Relaxed structures: Ga3AlN2P2

The amount of Zn in Ga3AlN2P2 was varied, by putting it in place of one Ga atom (site 2 of 2) in cells of 32 and 16 atoms. In each cell the atoms and the lattice relaxed.

Zn substituting for Ga (site 2 of 2) in Ga3AlN2P2 (Cmm2), 8.33% Zn, relaxed in PBEsol (VASP):
{"group": "Fmm2", "cell": {"a": 13.762, "b": 14.008, "c": 10.068}, "sites": [["Al", "8c", 0, 0.2489, 0.7192], ["Al", "8d", 0.247, 0, 0.2211], ["Ga", "4a", 0, 0, 0.7304], ["Ga", "8b", 0.25, 0.25, 0.2295], ["Ga", "16e", 0.1237, 0.1263, 0.0219], ["Ga", "16e", 0.1255, 0.124, 0.522], ["N", "8c", 0, 0.1259, 0.6295], ["N", "8c", 0, 0.133, 0.1241], ["N", "16e", 0.2493, 0.1231, 0.129], ["P", "8d", 0.1226, 0, 0.3771], ["P", "8d", 0.1286, 0, 0.8773], ["P", "16e", 0.1229, 0.2492, 0.3758], ["Zn", "4a", 0, 0, 0.2197]]}

Zn substituting for Ga (site 2 of 2) in Ga3AlN2P2 (Cmm2), 16.7% Zn, spin-polarized, relaxed in PBEsol (VASP):
16
Lattice="0.1122 4.8618 -5.1071 -0.1122 -4.8618 -5.1071 -4.8612 -0.1329 -5.1071" pbc="T T T"
P -3.708 -1.282 -11.558
Ga -2.487 -2.497 -10.016
Al 0 0 -9.924
Zn -2.375 2.364 -9.849
N -3.747 -3.763 -9
N -1.226 -1.231 -9
N -3.69 1.044 -8.945
Ga -4.903 -2.534 -7.88
Ga -2.46 -0.081 -7.88
P -1.154 1.149 -6.451
P -1.335 -3.644 -6.399
P -3.638 -1.351 -6.399
Al 0 0 -4.775
N -1.172 -1.177 -3.838
Ga -2.401 -0.052 -2.773
Ga 0.041 2.401 -2.773
